Cubic Cs2UI6 from first principles

Cs2UI6 was derived from Cs2UBr6 (I4/mmm) by replacing Br by I.

How was it computed?
Structure relaxed by PBEsol in our DFT code. Relaxed separately: the machine-learned potential PET-OMat-S and r2SCAN (VASP).

Computing times, on virtual CPUs of a shared Intel Xeon server
Method | k-points | One run
PBEsol (our DFT code) | 5×5×5 | 52 s on 4 CPUs
r2SCAN (VASP) | 5×5×5 | not given
rMS-RPBEl (VASP) | 5×5×5 | not given
HSE06 (our DFT code) | 5×5×5 | 3.6 min on 16 CPUs
PET-OMat-S | n/a | under 1 s on 1 CPU
One run is the wall time to compute the 9-atom cell from scratch, at fixed geometry with those k-points, plus any analysis of its bands, orbitals and charges, which differs between methods.

PBEsol often misses the gap of magnetic compounds like this one. The formation energy's elemental references include the I2 molecule. In compounds of U, Np and Pu the orbital moment opposes the spin and is usually the larger, so a spin moment doesn't compare with a measured moment. A false metallic state tends to favour parallel spins. Real UO2, for one, is an antiferromagnet, and NpO2 and PuO2 have no ordered moment. Spin-orbit coupling is left out of the properties listed below, though it is strong in a 5f shell. PBEsol: Without a Hubbard U, the 5f levels lie too near the Fermi level, and PBEsol's volumes for magnetic 5f compounds are typically 4 to 5% below the measured ones. r2SCAN: A partly filled 5f shell can settle in one of several states, which need not be the lowest, nor the same in every cell. The spins were started parallel, and another order may lie lower.

Where are the atoms?
{"space_group": "Fm-3m (No. 225)", "abc_angstrom": [11.743, 11.743, 11.743], "angles": [90, 90, 90], "sites": [["I", "24e", 0, 0, 0.2531], ["Cs", "8c", 0.25, 0.25, 0.25], ["U", "4a", 0, 0, 0]]}

What is known of its stability?
At 0 K, PET-OMat-S finds a vibration that is very soft or unstable.

What does the calculation predict?
Property | PBEsol | PET-OMat-S | r2SCAN
Formation energy (eV/atom) | −1.355 | −1.366 | −1.634
Spin moment per atom (μB) | 0.22 | n/a | 0.22
Volume per atom (Å³) | 44.99 | 50.89 | 48.34
Bulk modulus (GPa) | n/a | 7 | n/a